Relaxed structures: InGa2As3

Films of InGa2As3 with (010) faces were cut to different thicknesses. Each has the bulk's composition, and bare surfaces. Indices refer to the conventional cell of the ordered crystal (Imm2). On the cubic axes of the simpler crystal in which Ga and In aren't told apart, (010) is of the type {110}. The in-plane lattice was held at the bulk's, and all atoms relaxed.

InGa2As3 (Imm2), relaxed in LDA (GPAW):
{"group": "Imm2", "cell": {"a": 4.067, "b": 12.206, "c": 5.765}, "sites": [["As", "2a", 0, 0, 0.226], ["As", "4d", 0, 0.326, 0.2615], ["Ga", "4d", 0, 0.1688, 0.0002], ["In", "2b", 0, 0.5, 0.0007]]}

The (010) surface of InGa2As3 (Imm2), 6.1 Å film, relaxed in LDA (GPAW):
6
Lattice="4.0668 0 0 0 5.7651 0 0 0 17.2474" pbc="T T F"
As 0 4.276 6.269
Ga 2.033 3.12 6.956
As 2.033 1.347 8.624
In 0 5.48 8.624
Ga 2.033 3.12 10.291
As 0 4.276 10.978

The (010) surface of InGa2As3 (Imm2), 12.2 Å film, relaxed in LDA (GPAW):
12
Lattice="4.0668 0 0 0 5.7651 0 0 0 23.3502" pbc="T T F"
As 0 4.327 6.244
Ga 2.033 3.223 7.012
In 0 5.645 8.514
As 2.033 1.463 8.665
Ga 2.033 2.787 10.733
As 0 4.174 10.694
Ga 0 5.669 12.617
As 2.033 1.292 12.657
As 0 4.346 14.685
In 2.033 2.762 14.837
Ga 0 0.34 16.339
As 2.033 1.445 17.106

The (010) surface of InGa2As3 (Imm2), 18.3 Å film, relaxed in LDA (GPAW):
18
Lattice="4.0668 0 0 0 5.7651 0 0 0 29.453" pbc="T T F"
As 0 4.37 6.251
Ga 2.033 3.258 7.003
In 0 5.672 8.531
As 2.033 1.493 8.648
Ga 2.033 2.819 10.708
As 0 4.206 10.715
As 2.033 1.306 12.614
Ga 0 5.695 12.654
In 2.033 2.819 14.727
As 0 4.401 14.727
As 2.033 1.306 16.839
Ga 0 5.695 16.8
Ga 2.033 2.819 18.745
As 0 4.206 18.738
As 2.033 1.493 20.805
In 0 5.672 20.922
Ga 2.033 3.258 22.45
As 0 4.37 23.202
